Computed properties of Ba2BiNbO6 (Fm-3m)

Ba2BiNbO6 was modelled from Sr2ScNbO6 (I4/m; itself made from SrTiO3 by substitution) by replacing Sr by Ba, then replacing Sc by Bi.

How was it computed?
GPAW relaxed the cell in PBE, with GPAW's PBE PAW data sets, plane waves to 800 eV, Gaussian smearing of 0.1 eV. That geometry also served for the hybrid HSE06 (VASP). A copy was also relaxed with the machine-learned potential MACE-MPA-0.

Computing times, on virtual CPUs of a shared server
Method | k-points | One run
PBE (GPAW) | 7×7×7 | 3 min on 2 CPUs
r2SCAN (VASP) | 7×7×7 | not given
HSE06 (VASP) | 4×4×4 | not given
MACE-MPA-0 | n/a | under 1 s on 1 CPU
One run is the wall time to compute the 10-atom cell from scratch, at fixed geometry with those k-points, plus any analysis of its bands, orbitals and charges, which differs between methods.

A machine-learned potential finds that this structure, once disturbed, distorts and gains at least 17 meV per atom. Spin-orbit coupling is left out of the properties listed below, though the crystal holds Bi.

Where are the atoms?
{"space_group": "Fm-3m (No. 225)", "abc_angstrom": [8.667, 8.667, 8.667], "angles": [90, 90, 90], "sites": [["O", "24e", 0, 0, 0.2304], ["Bi", "4b", 0, 0, 0.5], ["Ba", "8c", 0.25, 0.25, 0.25], ["Nb", "4a", 0, 0, 0]]}

Nb has 6 O at 2.00 Å; Bi has 6 O at 2.34 Å.

What does the calculation predict?
Band gap (eV): PBE gives 2.22, HSE06 gives 3.27
Formation energy (eV/atom): PBE gives −2.443, MACE-MPA-0 gives −2.569
Volume per atom (Å³): PBE gives 16.27, MACE-MPA-0 gives 16.60
Bulk modulus (GPa): PBE gives 124, MACE-MPA-0 gives 131
Harmonic-mean electron mass (m_e): PBE gives 0.971
Harmonic-mean hole mass (m_e): PBE gives 0.35

In PBE the gap is direct; the valence edge is mainly O p and Bi s.

What is known of its stability?
At 0 K, PBE finds it unstable, with imaginary vibration at the zone centre (down to 125i cm⁻¹).